Relaxed structures: LaPdPb

In LaPdPb, one Pb atom in 9 was replaced by Mg, In or Sn. All runs used one cell of 27 atoms, in which the atoms and the lattice relaxed.

LaPdPb (P31m), relaxed in r2SCAN:
{"group": "P31m", "cell": {"a": 7.857, "c": 4.215}, "sites": [["La", "3c", 0, 0.4111, 0.9999], ["Pb", "3c", 0, 0.7466, 0.5001], ["Pd", "1a", 0, 0, 0.0001], ["Pd", "2b", "1/3", "2/3", 0.4999]]}

LaPdPb (P31m), relaxed in PBEsol:
{"group": "P31m", "cell": {"a": 7.754, "c": 4.175}, "sites": [["La", "3c", 0, 0.5875, 0], ["Pb", "3c", 0, 0.2534, 0.4999], ["Pd", "1a", 0, 0, 0.9999], ["Pd", "2b", "1/3", "2/3", 0.5001]]}

Mg substituting for Pb in LaPdPb (P31m), 1 in 9, relaxed in r2SCAN:
27
Lattice="-3.9056 -6.8062 4.2193 7.8093 0 4.2176 -3.9056 6.8062 4.2193" pbc="T T T"
Pd 0.01 0 0.021
La -1.622 -2.803 4.215
Pd -0.062 0 4.204
La 3.237 0 4.158
La -1.622 2.803 4.215
Pb -2.922 -5.066 6.342
Pd 0.094 -4.616 6.321
Pd -3.936 -2.268 6.333
Pd 3.901 -2.267 6.332
Pb 0.982 -1.709 6.299
Pb 5.809 0 6.274
Pb 0.982 1.709 6.299
Pd -3.936 2.268 6.333
Pd 3.901 2.267 6.332
Pd 0.094 4.616 6.321
Pb -2.922 5.066 6.342
Pb -2.011 0 6.377
La 2.274 -3.974 8.445
La -1.607 -2.797 8.435
Pd 0.017 0 8.43
La 3.201 0 8.439
La -1.607 2.797 8.435
La 2.274 3.974 8.445
La -4.587 0 8.493
Pb 0.924 -1.707 10.563
Mg -1.813 0 10.551
Pb 0.924 1.707 10.563

Mg substituting for Pb in LaPdPb (P31m), 1 in 9, relaxed in PBEsol:
27
Lattice="-3.8549 -6.7057 4.1857 7.7084 0 4.1843 -3.8549 6.7057 4.1857" pbc="T T T"
Pd 0.003 0 0.017
La 3.201 0 4.136
La -1.602 -2.773 4.185
Pd -0.054 0 4.176
La -1.602 2.773 4.185
Pb 5.736 0 6.234
Pb -2.882 -4.997 6.292
Pd 0.074 -4.534 6.27
Pd -3.881 -2.234 6.283
Pd 3.851 -2.237 6.283
Pb 0.973 -1.692 6.251
Pb -1.979 0 6.32
Pb 0.973 1.692 6.251
Pd -3.881 2.234 6.283
Pd 3.851 2.237 6.283
Pd 0.074 4.534 6.27
Pb -2.882 4.997 6.292
La 2.244 -3.914 8.38
La -1.586 -2.761 8.363
La -4.522 0 8.413
Pd 0.016 0 8.362
La 3.17 0 8.373
La -1.586 2.761 8.363
La 2.244 3.914 8.38
Pb 0.92 -1.683 10.476
Mg -1.816 0 10.463
Pb 0.92 1.683 10.476

In substituting for Pb in LaPdPb (P31m), 1 in 9, relaxed in r2SCAN:
27
Lattice="-3.9091 -6.8038 4.2141 7.8184 0 4.2143 -3.9091 6.8038 4.2141" pbc="T T T"
La -1.614 -2.804 4.21
Pd -0.014 0 4.205
La 3.244 0 4.183
Pd 7.802 0 4.224
La -1.614 2.804 4.21
Pb -2.913 -5.071 6.322
Pd 0.062 -4.586 6.316
Pd -3.921 -2.265 6.323
Pd 3.909 -2.268 6.326
Pb 0.988 -1.718 6.311
Pb -1.992 0 6.33
Pb 5.83 0 6.308
Pb 0.988 1.718 6.311
Pd -3.921 2.265 6.323
Pd 3.909 2.268 6.326
Pd 0.062 4.586 6.316
Pb -2.913 5.071 6.322
La 2.285 -3.998 8.427
La -1.612 -2.79 8.434
Pd -0.016 0 8.426
La 3.204 0 8.429
La -1.612 2.79 8.434
La 2.285 3.998 8.427
La -4.579 0 8.46
Pb 0.953 -1.712 10.544
In -1.932 0 10.539
Pb 0.953 1.712 10.544

In substituting for Pb in LaPdPb (P31m), 1 in 9, relaxed in PBEsol:
27
Lattice="-3.8576 -6.7093 4.1774 7.7154 0 4.1777 -3.8576 6.7093 4.1774" pbc="T T T"
La -1.596 -2.774 4.175
Pd -0.011 0 4.17
La 3.211 0 4.15
Pd 7.699 0 4.185
La -1.596 2.774 4.175
Pb -2.874 -5.003 6.267
Pd 0.053 -4.515 6.261
Pd -3.868 -2.234 6.268
Pd 3.857 -2.237 6.272
Pb 0.975 -1.697 6.257
Pb -1.963 0 6.273
Pb 5.755 0 6.257
Pb 0.975 1.697 6.257
Pd -3.868 2.234 6.268
Pd 3.857 2.237 6.272
Pd 0.053 4.515 6.261
Pb -2.874 5.003 6.267
La 2.251 -3.937 8.354
La -1.594 -2.758 8.359
La -4.51 0 8.382
Pd -0.013 0 8.353
La 3.172 0 8.356
La -1.594 2.758 8.359
La 2.251 3.937 8.354
In -1.916 0 10.445
Pb 0.945 -1.69 10.451
Pb 0.945 1.69 10.451

Sn substituting for Pb in LaPdPb (P31m), 1 in 9, relaxed in r2SCAN:
27
Lattice="-3.9143 -6.7981 4.216 7.8283 0 4.2158 -3.9143 6.7981 4.216" pbc="T T T"
La -1.606 -2.797 4.211
Pd 0.015 0 4.213
La 3.237 0 4.212
Pd 7.767 0 4.193
La -1.606 2.797 4.211
Pb -2.912 -5.083 6.313
Pd 0.06 -4.59 6.322
Pd -3.909 -2.274 6.319
Pd 3.912 -2.266 6.331
Pb 0.981 -1.72 6.334
Pb -1.988 0 6.307
Pb 5.843 0 6.34
Pb 0.981 1.72 6.334
Pd -3.909 2.274 6.319
Pd 3.912 2.266 6.331
Pd 0.06 4.59 6.322
Pb -2.912 5.083 6.313
La 2.294 -4.011 8.43
La -1.619 -2.793 8.438
La -4.591 0 8.436
La 3.204 0 8.432
La -1.619 2.793 8.438
La 2.294 4.011 8.43
Pd -0.071 0 8.458
Pb 0.982 -1.72 10.542
Sn -1.956 0 10.541
Pb 0.982 1.72 10.542

Sn substituting for Pb in LaPdPb (P31m), 1 in 9, relaxed in PBEsol:
27
Lattice="-3.8627 -6.7078 4.176 7.7253 0 4.1759 -3.8627 6.7078 4.176" pbc="T T T"
La -1.589 -2.77 4.171
Pd 0.015 0 4.174
La 3.204 0 4.173
Pd 7.671 0 4.155
La -1.589 2.77 4.171
Pb -1.962 0 6.247
Pb -2.873 -5.015 6.253
Pd 0.054 -4.524 6.263
Pd -3.859 -2.243 6.257
Pd 3.86 -2.235 6.271
Pb 0.968 -1.698 6.274
Pb 5.766 0 6.28
Pb 0.968 1.698 6.274
Pd -3.859 2.243 6.257
Pd 3.86 2.235 6.271
Pd 0.054 4.524 6.263
Pb -2.873 5.015 6.253
La 2.259 -3.95 8.35
La -1.603 -2.765 8.358
La -4.52 0 8.355
Pd -0.063 0 8.376
La 3.174 0 8.352
La -1.603 2.765 8.358
La 2.259 3.95 8.35
Pb 0.969 -1.698 10.441
Sn -1.934 0 10.441
Pb 0.969 1.698 10.441
